Relaxed structures: Cs2AgAuTe2

In Cs2AgAuTe2, a fraction x of the Au atoms was replaced by Cu. Every composition used one cell of 12 atoms with 2 of these sites, and the atoms and the lattice relaxed.

Cs2AgAuTe2 (Amm2), relaxed in PBEsol (our DFT code):
{"group": "Amm2", "cell": {"a": 11.063, "b": 4.75, "c": 8.156}, "sites": [["Ag", "2a", 0, 0, 0.6688], ["Au", "2b", 0.5, 0, 0.33], ["Cs", "4c", 0.2502, 0, 0.0003], ["Te", "2a", 0, 0, 0.3342], ["Te", "2b", 0.5, 0, 0.6665]]}

Cs2AgAuTe2 (Amm2), relaxed in r2SCAN (our DFT code):
{"group": "Amm2", "cell": {"a": 11.245, "b": 4.814, "c": 8.275}, "sites": [["Ag", "2a", 0, 0, 0.6686], ["Au", "2b", 0.5, 0, 0.3295], ["Cs", "4c", 0.2503, 0, 0.0004], ["Te", "2a", 0, 0, 0.3342], ["Te", "2b", 0.5, 0, 0.667]]}

Cs2AgAuTe2 (Amm2), relaxed in MS-B86bl (VASP):
{"group": "Amm2", "cell": {"a": 11.692, "b": 4.802, "c": 8.249}, "sites": [["Ag", "2a", 0, 0, 0.6684], ["Au", "2b", 0.5, 0, 0.3299], ["Cs", "4c", 0.2501, 0, 0.0003], ["Te", "2a", 0, 0, 0.334], ["Te", "2b", 0.5, 0, 0.6672]]}

Cs2AgAuTe2 (Amm2), relaxed in HSE06 (our DFT code):
{"group": "Amm2", "cell": {"a": 11.319, "b": 4.795, "c": 8.311}, "sites": [["Ag", "2a", 0, 0, 0.3333], ["Au", "2b", 0.5, 0, 0.6673], ["Cs", "4c", 0.2504, 0, 0.9998], ["Te", "2a", 0, 0, 0.6665], ["Te", "2b", 0.5, 0, 0.3332]]}

Cs2AgAuTe2 (Amm2), relaxed in HSE12s (our DFT code):
{"group": "Amm2", "cell": {"a": 11.289, "b": 4.802, "c": 8.319}, "sites": [["Ag", "2a", 0, 0, 0.3333], ["Au", "2b", 0.5, 0, 0.6669], ["Cs", "4c", 0.2505, 0, 0.9999], ["Te", "2a", 0, 0, 0.6666], ["Te", "2b", 0.5, 0, 0.3333]]}

Cs2AgAuTe2 (Amm2), relaxed in rev-vdW-DF2 (CP2K):
{"group": "Amm2", "cell": {"a": 11.087, "b": 4.874, "c": 8.376}, "sites": [["Ag", "2a", 0, 0, 0.6682], ["Au", "2b", 0.5, 0, 0.3302], ["Cs", "4c", 0.2504, 0, 0.0003], ["Te", "2a", 0, 0, 0.3338], ["Te", "2b", 0.5, 0, 0.6672]]}

Cs4Ag2CuAuTe4 (Imm2), relaxed in r2SCAN (our DFT code):
{"group": "Imm2", "cell": {"a": 4.736, "b": 22.633, "c": 8.191}, "sites": [["Ag", "4d", 0, 0.2507, 0.6671], ["Au", "2b", 0, 0.5, 0.3371], ["Cs", "4d", 0, 0.1231, 0.9963], ["Cs", "4d", 0, 0.3739, 0.0037], ["Cu", "2a", 0, 0, 0.3309], ["Te", "2a", 0, 0, 0.6522], ["Te", "2b", 0, 0.5, 0.6787], ["Te", "4d", 0, 0.2493, 0.3336]]}

Cs4Ag2CuAuTe4 (Imm2), relaxed in MS-B86bl (VASP):
{"group": "Imm2", "cell": {"a": 4.736, "b": 23.439, "c": 8.175}, "sites": [["Ag", "4d", 0, 0.2504, 0.6672], ["Au", "2b", 0, 0.5, 0.3351], ["Cs", "4d", 0, 0.1231, 0.9976], ["Cs", "4d", 0, 0.3742, 0.0023], ["Cu", "2a", 0, 0, 0.3321], ["Te", "2a", 0, 0, 0.6549], ["Te", "2b", 0, 0.5, 0.6769], ["Te", "4d", 0, 0.2497, 0.3334]]}

Cs4Ag2CuAuTe4 (Imm2), relaxed in HSE06 (our DFT code):
{"group": "Imm2", "cell": {"a": 4.752, "b": 22.733, "c": 8.222}, "sites": [["Ag", "4d", 0, 0.2505, 0.6669], ["Au", "2b", 0, 0.5, 0.3363], ["Cs", "4d", 0, 0.1235, 0.9975], ["Cs", "4d", 0, 0.3742, 0.0026], ["Cu", "2a", 0, 0, 0.3308], ["Te", "2a", 0, 0, 0.656], ["Te", "2b", 0, 0.5, 0.6762], ["Te", "4d", 0, 0.2495, 0.3333]]}

Cs4Ag2CuAuTe4 (Imm2), relaxed in HSE12s (our DFT code):
{"group": "Imm2", "cell": {"a": 4.764, "b": 22.66, "c": 8.241}, "sites": [["Ag", "4d", 0, 0.2506, 0.3331], ["Au", "2b", 0, 0.5, 0.6637], ["Cs", "4d", 0, 0.1235, 0.0026], ["Cs", "4d", 0, 0.3743, 0.9972], ["Cu", "2a", 0, 0, 0.6693], ["Te", "2a", 0, 0, 0.343], ["Te", "2b", 0, 0.5, 0.3247], ["Te", "4d", 0, 0.2495, 0.6667]]}

Cs4Ag2CuAuTe4 (Imm2), relaxed in rev-vdW-DF2 (CP2K):
{"group": "Imm2", "cell": {"a": 4.794, "b": 22.342, "c": 8.305}, "sites": [["Ag", "4d", 0, 0.2509, 0.667], ["Au", "2b", 0, 0.5, 0.3369], ["Cs", "4d", 0, 0.1229, 0.9961], ["Cs", "4d", 0, 0.3741, 0.0041], ["Cu", "2a", 0, 0, 0.3312], ["Te", "2a", 0, 0, 0.6513], ["Te", "2b", 0, 0.5, 0.6788], ["Te", "4d", 0, 0.2491, 0.3338]]}

Cs2AgCuTe2 (Amm2), relaxed in PBEsol (our DFT code):
{"group": "Amm2", "cell": {"a": 11.177, "b": 4.62, "c": 7.988}, "sites": [["Ag", "2a", 0, 0, 0.6673], ["Cs", "4c", 0.2514, 0, 0], ["Cu", "2b", 0.5, 0, 0.3328], ["Te", "2a", 0, 0, 0.3336], ["Te", "2b", 0.5, 0, 0.6663]]}

Cs2AgCuTe2 (Amm2), relaxed in r2SCAN (our DFT code):
{"group": "Amm2", "cell": {"a": 11.373, "b": 4.687, "c": 8.108}, "sites": [["Ag", "2a", 0, 0, 0.667], ["Cs", "4c", 0.251, 0, 0], ["Cu", "2b", 0.5, 0, 0.333], ["Te", "2a", 0, 0, 0.3336], ["Te", "2b", 0.5, 0, 0.6664]]}

Cs2AgCuTe2 (Amm2), relaxed in HSE06 (our DFT code):
{"group": "Amm2", "cell": {"a": 11.392, "b": 4.713, "c": 8.168}, "sites": [["Ag", "2a", 0, 0, 0.3336], ["Cs", "4c", 0.2513, 0, 0], ["Cu", "2b", 0.5, 0, 0.6662], ["Te", "2a", 0, 0, 0.6668], ["Te", "2b", 0.5, 0, 0.3333]]}

Cs2AgCuTe2 (Amm2), relaxed in HSE12s (our DFT code):
{"group": "Amm2", "cell": {"a": 11.351, "b": 4.729, "c": 8.196}, "sites": [["Ag", "2a", 0, 0, 0.3336], ["Cs", "4c", 0.2513, 0, 0], ["Cu", "2b", 0.5, 0, 0.6662], ["Te", "2a", 0, 0, 0.6668], ["Te", "2b", 0.5, 0, 0.3333]]}
